Relaxed structures: MgNi2O4

In MgNi2O4, one Mg atom in 4 was replaced by Ca or Ga. All runs used one cell of 28 atoms, in which the atoms and the lattice relaxed.

MgNi2O4 (I41/amd), spin-polarized, relaxed in r2SCAN:
{"group": "I4_1/amd", "origin": 2, "cell": {"a": 5.605, "c": 8.818}, "sites": [["Mg", "4a", 0, 0.25, 0.875], ["Ni", "8d", 0, 0, 0.5], ["O", "16h", 0, 0.0254, 0.2621]]}

MgNi2O4 (I41/amd), spin-polarized, relaxed in PBEsol:
{"group": "I4_1/amd", "origin": 2, "cell": {"a": 5.712, "c": 8.417}, "sites": [["Mg", "4a", 0, 0.25, 0.875], ["Ni", "8d", 0, 0, 0.5], ["O", "16h", 0, 0.0263, 0.2655]]}

MgNi2O4 (I41/amd), spin-polarized, relaxed in r2SCAN+rVV10:
{"group": "I4_1/amd", "origin": 2, "cell": {"a": 5.59, "c": 8.791}, "sites": [["Mg", "4a", 0, 0.25, 0.875], ["Ni", "8d", 0, 0, 0.5], ["O", "16h", 0, 0.0248, 0.2624]]}

MgNi2O4 (I41/amd), spin-polarized, relaxed in B3LYP:
{"group": "I4_1/amd", "origin": 2, "cell": {"a": 5.622, "c": 8.965}, "sites": [["Mg", "4a", 0, 0.25, 0.875], ["Ni", "8d", 0, 0, 0.5], ["O", "16h", 0, 0.0267, 0.2598]]}

Ca substituting for Mg in MgNi2O4 (I41/amd), 1 in 4, spin-polarized, relaxed in r2SCAN:
{"group": "P-4m2", "cell": {"a": 5.625, "c": 9.052}, "sites": [["Ca", "1c", 0.5, 0.5, 0.5], ["Mg", "1a", 0, 0, 0], ["Mg", "2g", 0, 0.5, 0.7527], ["Ni", "4j", 0, 0.2476, 0.3675], ["Ni", "4k", 0.2485, 0.5, 0.1208], ["O", "4j", 0, 0.2283, 0.6124], ["O", "4j", 0, 0.2743, 0.1314], ["O", "4k", 0.2129, 0.5, 0.3442], ["O", "4k", 0.2761, 0.5, 0.8882]]}

Ca substituting for Mg in MgNi2O4 (I41/amd), 1 in 4, spin-polarized, relaxed in PBEsol:
{"group": "P-4m2", "cell": {"a": 5.743, "c": 8.582}, "sites": [["Ca", "1c", 0.5, 0.5, 0.5], ["Mg", "1a", 0, 0, 0], ["Mg", "2g", 0, 0.5, 0.7536], ["Ni", "4j", 0, 0.2465, 0.3685], ["Ni", "4k", 0.2458, 0.5, 0.1189], ["O", "4j", 0, 0.2271, 0.6099], ["O", "4j", 0, 0.2765, 0.1303], ["O", "4k", 0.2118, 0.5, 0.3393], ["O", "4k", 0.2783, 0.5, 0.8927]]}

Ca substituting for Mg in MgNi2O4 (I41/amd), 1 in 4, spin-polarized, relaxed in r2SCAN+rVV10:
{"group": "P-4m2", "cell": {"a": 5.609, "c": 9.021}, "sites": [["Ca", "1c", 0.5, 0.5, 0.5], ["Mg", "1a", 0, 0, 0], ["Mg", "2g", 0, 0.5, 0.7525], ["Ni", "4j", 0, 0.2476, 0.3679], ["Ni", "4k", 0.2485, 0.5, 0.1207], ["O", "4j", 0, 0.2292, 0.6116], ["O", "4j", 0, 0.2737, 0.1317], ["O", "4k", 0.2135, 0.5, 0.3438], ["O", "4k", 0.2755, 0.5, 0.8885]]}

Ca substituting for Mg in MgNi2O4 (I41/amd), 1 in 4, spin-polarized, relaxed in B3LYP:
{"group": "P-4m2", "cell": {"a": 5.649, "c": 9.225}, "sites": [["Ca", "1c", 0.5, 0.5, 0.5], ["Mg", "1a", 0, 0, 0], ["Mg", "2g", 0, 0.5, 0.754], ["Ni", "4j", 0, 0.2476, 0.3642], ["Ni", "4k", 0.2492, 0.5, 0.1208], ["O", "4j", 0, 0.2253, 0.6179], ["O", "4j", 0, 0.2758, 0.1294], ["O", "4k", 0.212, 0.5, 0.3463], ["O", "4k", 0.2774, 0.5, 0.8862]]}

Ga substituting for Mg in MgNi2O4 (I41/amd), 1 in 4, spin-polarized, relaxed in r2SCAN:
{"group": "P-4m2", "cell": {"a": 5.633, "c": 8.717}, "sites": [["Ga", "1c", 0.5, 0.5, 0.5], ["Mg", "1a", 0, 0, 0], ["Mg", "2g", 0, 0.5, 0.7502], ["Ni", "4j", 0, 0.2487, 0.378], ["Ni", "4k", 0.2508, 0.5, 0.1247], ["O", "4j", 0, 0.2267, 0.613], ["O", "4j", 0, 0.2769, 0.1397], ["O", "4k", 0.2358, 0.5, 0.3703], ["O", "4k", 0.2755, 0.5, 0.8878]]}

Ga substituting for Mg in MgNi2O4 (I41/amd), 1 in 4, spin-polarized, relaxed in PBEsol:
{"group": "P-4m2", "cell": {"a": 5.752, "c": 8.299}, "sites": [["Ga", "1c", 0.5, 0.5, 0.5], ["Mg", "1a", 0, 0, 0], ["Mg", "2g", 0, 0.5, 0.7492], ["Ni", "4j", 0, 0.2492, 0.3778], ["Ni", "4k", 0.2516, 0.5, 0.1262], ["O", "4j", 0, 0.2236, 0.6097], ["O", "4j", 0, 0.2775, 0.1451], ["O", "4k", 0.2326, 0.5, 0.3703], ["O", "4k", 0.2766, 0.5, 0.8886]]}

Ga substituting for Mg in MgNi2O4 (I41/amd), 1 in 4, spin-polarized, relaxed in r2SCAN+rVV10:
{"group": "P-4m2", "cell": {"a": 5.616, "c": 8.696}, "sites": [["Ga", "1c", 0.5, 0.5, 0.5], ["Mg", "1a", 0, 0, 0], ["Mg", "2g", 0, 0.5, 0.7503], ["Ni", "4j", 0, 0.2488, 0.3779], ["Ni", "4k", 0.2507, 0.5, 0.1249], ["O", "4j", 0, 0.2273, 0.6128], ["O", "4j", 0, 0.2763, 0.14], ["O", "4k", 0.2362, 0.5, 0.3698], ["O", "4k", 0.275, 0.5, 0.888]]}

Ga substituting for Mg in MgNi2O4 (I41/amd), 1 in 4, spin-polarized, relaxed in B3LYP:
{"group": "P-4m2", "cell": {"a": 5.647, "c": 8.901}, "sites": [["Ga", "1c", 0.5, 0.5, 0.5], ["Mg", "1a", 0, 0, 0], ["Mg", "2g", 0, 0.5, 0.7503], ["Ni", "4j", 0, 0.2485, 0.3783], ["Ni", "4k", 0.2504, 0.5, 0.124], ["O", "4j", 0, 0.2263, 0.6153], ["O", "4j", 0, 0.2788, 0.1359], ["O", "4k", 0.2355, 0.5, 0.3717], ["O", "4k", 0.2771, 0.5, 0.8859]]}
